LiBePS4 (I-4)

This crystal was modelled from LiZnPS4 (I-4) by replacing Zn by Be.

VASP relaxed the cell in PBEsol, with PBE PAW potentials (Li_sv, Be, P, S), a 520 eV cutoff, Gaussian smearing of 0.02 eV. That geometry also served for the hybrid PBE0 (VASP). A copy was also relaxed with the machine-learned potential PET-OMat-S.

Computing times, on virtual CPUs of a shared Intel Xeon server
Method | k-points | One run
PBEsol (VASP) | 6×6×6 | 49 s on 1 CPU
r2SCAN+D4 (VASP) | 6×6×6 | 3.5 min on 1 CPU
PBE0 (VASP) | 3×3×3 | 95 s on 1 CPU
PET-OMat-S | n/a | under 1 s on 1 CPU
One run is the wall time to compute the 7-atom cell from scratch, at fixed geometry with those k-points, plus any analysis of its bands, orbitals and charges, which differs between methods.

The PBE0 k-mesh misses a band edge, which was reached by a step of 0.63 eV along the PBEsol bands. The formation energy's elemental references include orthorhombic P and the S8 molecule. For the thermal conductivity, force constants were fitted to randomly displaced supercells, with k-meshes of their own, for the phonons' Boltzmann equation with three-phonon, four-phonon and isotope scattering. The crystal is perfect, ordered and at its 0 K volume, and conduction by electrons is left out. With PBEsol, half of 51 measured crystals came within a fifth and nine in ten within a factor of 1.7, not counting the softest and most anharmonic, for which no value is given. A learned potential lacks long-range dipole forces, and is typically 10 to 25% from DFT.

{"space_group": "I-4 (No. 82)", "abc_angstrom": [5.574, 5.574, 8.414], "angles": [90, 90, 90], "sites": [["Li", "2b", 0, 0, 0.5], ["P", "2d", 0.5, 0, 0.25], ["S", "8g", 0.2509, 0.2017, 0.1289], ["Be", "2a", 0, 0, 0]]}

Method | Band gap (eV) | Formation energy (eV/atom) | Volume per atom (Å³) | Mean lattice thermal conductivity at 300 K (W/(m K))
PBEsol | 2.61 | −0.751 | 18.67 | 6.66
PBE0 | 4.59 | n/a | n/a | n/a
PET-OMat-S | n/a | −0.739 | 19.49 | 7.13

In PBEsol the gap is indirect; the valence edge is mainly S p; the conduction edge is mainly S p and P s.

At 0 K, PBEsol finds no imaginary vibration at the zone centre.